Relaxed structures: CaInF6

Biaxial strain was applied to CaInF6 in the (001) plane. Positive strain is tensile. The atoms and the rest of the lattice relaxed, so that the only stress is the imposed one.

CaInF6 (Fm-3m), -3% biaxial strain in the (001) plane, relaxed in r2SCAN (VASP):
{"group": "I4/mmm", "cell": {"a": 5.928, "c": 8.706}, "sites": [["Ca", "2a", 0, 0, 0], ["F", "4e", 0, 0, 0.2598], ["F", "8h", 0.242, 0.242, 0.5], ["In", "2b", 0, 0, 0.5]]}

CaInF6 (Fm-3m), -3% biaxial strain in the (001) plane, relaxed in PBEsol (Quantum ESPRESSO):
{"group": "I4/mmm", "cell": {"a": 5.899, "c": 8.669}, "sites": [["Ca", "2a", 0, 0, 0], ["F", "4e", 0, 0, 0.2596], ["F", "8h", 0.2423, 0.2423, 0.5], ["In", "2b", 0, 0, 0.5]]}

CaInF6 (Fm-3m), -1.5% biaxial strain in the (001) plane, relaxed in r2SCAN (VASP):
{"group": "I4/mmm", "cell": {"a": 6.02, "c": 8.675}, "sites": [["Ca", "2a", 0, 0, 0], ["F", "4e", 0, 0, 0.2599], ["F", "8h", 0.2411, 0.2411, 0.5], ["In", "2b", 0, 0, 0.5]]}

CaInF6 (Fm-3m), -1.5% biaxial strain in the (001) plane, relaxed in PBEsol (Quantum ESPRESSO):
{"group": "I4/mmm", "cell": {"a": 5.99, "c": 8.636}, "sites": [["Ca", "2a", 0, 0, 0], ["F", "4e", 0, 0, 0.2597], ["F", "8h", 0.2414, 0.2414, 0.5], ["In", "2b", 0, 0, 0.5]]}

CaInF6 (Fm-3m), +1.5% biaxial strain in the (001) plane, relaxed in r2SCAN (VASP):
{"group": "I4/mmm", "cell": {"a": 6.203, "c": 8.61}, "sites": [["Ca", "2a", 0, 0, 0], ["F", "4e", 0, 0, 0.2599], ["F", "8h", 0.2388, 0.2388, 0.5], ["In", "2b", 0, 0, 0.5]]}

CaInF6 (Fm-3m), +1.5% biaxial strain in the (001) plane, relaxed in PBEsol (Quantum ESPRESSO):
{"group": "I4/mmm", "cell": {"a": 6.172, "c": 8.565}, "sites": [["Ca", "2a", 0, 0, 0], ["F", "4e", 0, 0, 0.2595], ["F", "8h", 0.2391, 0.2391, 0.5], ["In", "2b", 0, 0, 0.5]]}

CaInF6 (Fm-3m), +3% biaxial strain in the (001) plane, relaxed in r2SCAN (VASP):
{"group": "I4/mmm", "cell": {"a": 6.295, "c": 8.579}, "sites": [["Ca", "2a", 0, 0, 0], ["F", "4e", 0, 0, 0.2598], ["F", "8h", 0.2374, 0.2374, 0.5], ["In", "2b", 0, 0, 0.5]]}

CaInF6 (Fm-3m), +3% biaxial strain in the (001) plane, relaxed in PBEsol (Quantum ESPRESSO):
{"group": "I4/mmm", "cell": {"a": 6.264, "c": 8.531}, "sites": [["Ca", "2a", 0, 0, 0], ["F", "4e", 0, 0, 0.2593], ["F", "8h", 0.2376, 0.2376, 0.5], ["In", "2b", 0, 0, 0.5]]}

CaInF6 (Fm-3m), +3% biaxial strain in the (001) plane, other dimensions held, relaxed in r2SCAN (VASP):
{"group": "I4/mmm", "cell": {"a": 6.295, "c": 8.643}, "sites": [["Ca", "2a", 0, 0, 0], ["F", "4e", 0, 0, 0.2604], ["F", "8h", 0.2373, 0.2373, 0.5], ["In", "2b", 0, 0, 0.5]]}

CaInF6 (Fm-3m), +3% biaxial strain in the (001) plane, other dimensions held, relaxed in PBEsol (Quantum ESPRESSO):
{"group": "I4/mmm", "cell": {"a": 6.264, "c": 8.6}, "sites": [["Ca", "2a", 0, 0, 0], ["F", "4e", 0, 0, 0.2599], ["F", "8h", 0.2375, 0.2375, 0.5], ["In", "2b", 0, 0, 0.5]]}
